Monoclinic W4Se5STe2 from first principles

This crystal was modelled from W2S3Te (Imm2; itself made from WS2 by substitution) by replacing 83.3% of the S by Se in an ordered pattern.

Method
We optimised the atoms and lattice with plane-wave r2SCAN+rVV10 in our DFT code, keeping the symmetry. We then ran the hybrid HSE06 (our DFT code) on the result. For comparison we relaxed it with rVV10 (our DFT code).

Computing times, on virtual CPUs of a shared AMD EPYC server
Method | k-points | One run
r2SCAN+rVV10 (our DFT code) | 7×7×7 | 4.2 min on 2 CPUs
rVV10 (our DFT code) | 7×7×7 | 2.5 min on 2 CPUs
SCAN (VASP) | 7×7×7 | not given
TASK (VASP) | 7×7×7 | not given
HSE06 (our DFT code) | 4×4×4 | 1.9 min on 4 CPUs
One run is the wall time to compute the 12-atom cell from scratch, at fixed geometry with those k-points, plus any analysis of its bands, orbitals and charges, which differs between methods.

Spin-orbit coupling is left out of the properties listed below, though the crystal holds Te and W. The formation energy's elemental references include the S8 molecule.

Structure
The crystal is monoclinic, Cm (No. 8), with a = 27.605 Å, b = 3.338 Å, c = 5.768 Å, β = 101.3°. Its sites are Se 2a (0.0608, 0, 0.394), 2a (0.6900, 0, 0.355), 2a (0.5591, 0, 0.895), 2a (0.3106, 0, 0.968), 2a (0.4376, 0, 0.781); S 2a (0.9434, 0, 0.285); Te 2a (0.8205, 0, 0.478), 2a (0.1800, 0, 0.847); W 2a (0.2502, 0, 0.579), 2a (0.4987, 0, 0.175), 2a (0.7503, 0, 0.078), 2a (0.9986, 0, 0.666).

Stability
At 0 K, r2SCAN+rVV10 finds no imaginary vibration at the zone centre. Its r2SCAN+rVV10 energy of mixing from W2S3Te and W2Se3Te in the Imm2 structure is +5 meV/atom.

Properties
Property | Method and value
Band gap (eV) | r2SCAN+rVV10 gives 0.88, HSE06 gives 1.15, rVV10 gives 0.75
Formation energy (eV/atom) | r2SCAN+rVV10 gives −0.504, rVV10 gives −0.370
Volume per atom (Å³) | r2SCAN+rVV10 gives 21.72, rVV10 gives 22.44
Bulk modulus (GPa) | rVV10 gives 48

In r2SCAN+rVV10 the gap is nearly direct; the valence edge is mainly W d; the conduction edge is mainly W d.